Relaxed structures: C2N2O6S2

In C2N2O6S2, every S atom was replaced by Se or Te. Each began in the structure of C2N2O6S2, and the atoms and the lattice relaxed within its symmetry.

C2N2O6S2 (C2/c), relaxed in HSE06+D3 (VASP):
{"group": "C2/c", "cell": {"a": 6.768, "b": 7.959, "c": 11.846, "beta": 95.66}, "sites": [["C", "8f", 0.0705, 0.0565, 0.4747], ["N", "8f", 0.2472, 0.0608, 0.5223], ["O", "8f", 0.015, 0.1352, 0.1135], ["O", "8f", 0.1238, 0.2936, 0.8851], ["O", "8f", 0.2249, 0.4765, 0.2662], ["S", "8f", 0.2419, 0.4342, 0.8683]]}

C2N2O6Se2 (C2/c), relaxed in rVV10 (our DFT code):
{"group": "C2/c", "cell": {"a": 7.126, "b": 7.96, "c": 11.966, "beta": 95.66}, "sites": [["C", "8f", 0.0698, 0.0597, 0.4731], ["N", "8f", 0.2444, 0.0714, 0.5159], ["O", "8f", 0.0002, 0.1431, 0.1145], ["O", "8f", 0.0905, 0.2706, 0.8807], ["O", "8f", 0.2046, 0.4709, 0.2402], ["Se", "8f", 0.224, 0.4306, 0.8596]]}

C2N2O6Se2 (C2/c), relaxed in r2SCAN+D3(BJ) (our DFT code):
{"group": "C2/c", "cell": {"a": 7.06, "b": 7.983, "c": 11.885, "beta": 97.18}, "sites": [["C", "8f", 0.069, 0.059, 0.4746], ["N", "8f", 0.2445, 0.0682, 0.519], ["O", "8f", 0.0059, 0.1429, 0.1127], ["O", "8f", 0.0998, 0.2679, 0.8827], ["O", "8f", 0.2056, 0.4819, 0.2414], ["Se", "8f", 0.2272, 0.426, 0.8609]]}

C2N2O6Se2 (C2/c), relaxed in r2SCAN+D3(BJ)-ATM (our DFT code):
{"group": "C2/c", "cell": {"a": 7.088, "b": 8.006, "c": 11.916, "beta": 97.35}, "sites": [["C", "8f", 0.0687, 0.0589, 0.4748], ["N", "8f", 0.2436, 0.0681, 0.5194], ["O", "8f", 0.0061, 0.1428, 0.1122], ["O", "8f", 0.1013, 0.2681, 0.883], ["O", "8f", 0.2058, 0.483, 0.2417], ["Se", "8f", 0.2279, 0.4257, 0.8611]]}

C2N2O6Se2 (C2/c), held on the lattice of C2N2O6S2, relaxed in HSE06+D3 (VASP):
{"group": "C2/c", "cell": {"a": 6.765, "b": 7.956, "c": 11.835, "beta": 95.75}, "sites": [["C", "8f", 0.0724, 0.0582, 0.4744], ["N", "8f", 0.2473, 0.4333, 0.4819], ["O", "8f", 0.0054, 0.1415, 0.1133], ["O", "8f", 0.0939, 0.268, 0.8818], ["O", "8f", 0.2101, 0.4775, 0.2433], ["Se", "8f", 0.2267, 0.4271, 0.8615]]}

C2N2O6Se2 (C2/c), held on the lattice of C2N2O6S2, relaxed in rVV10 (our DFT code):
{"group": "C2/c", "cell": {"a": 6.782, "b": 7.87, "c": 11.684, "beta": 94.91}, "sites": [["C", "8f", 0.0741, 0.0595, 0.4724], ["N", "8f", 0.2429, 0.4308, 0.4851], ["O", "8f", 0.0024, 0.1451, 0.3833], ["O", "8f", 0.0772, 0.2664, 0.8766], ["O", "8f", 0.2042, 0.4675, 0.2363], ["Se", "8f", 0.2165, 0.4295, 0.857]]}

C2N2O6Se2 (C2/c), held on the lattice of C2N2O6S2, relaxed in r2SCAN+D3(BJ) (our DFT code):
{"group": "C2/c", "cell": {"a": 6.762, "b": 7.857, "c": 11.625, "beta": 96.07}, "sites": [["C", "8f", 0.0728, 0.059, 0.4735], ["N", "8f", 0.245, 0.4326, 0.4825], ["O", "8f", 0.0033, 0.1441, 0.1154], ["O", "8f", 0.0877, 0.265, 0.8794], ["O", "8f", 0.205, 0.4766, 0.2382], ["Se", "8f", 0.2209, 0.4264, 0.8587]]}

C2N2O6Se2 (C2/c), held on the lattice of C2N2O6S2, relaxed in r2SCAN+D3(BJ)-ATM (our DFT code):
{"group": "C2/c", "cell": {"a": 6.785, "b": 7.882, "c": 11.671, "beta": 96.18}, "sites": [["C", "8f", 0.0725, 0.0589, 0.4737], ["N", "8f", 0.2458, 0.4326, 0.4821], ["O", "8f", 0.0033, 0.1438, 0.1149], ["O", "8f", 0.0892, 0.2654, 0.8797], ["O", "8f", 0.2053, 0.4775, 0.2387], ["Se", "8f", 0.2217, 0.4264, 0.859]]}
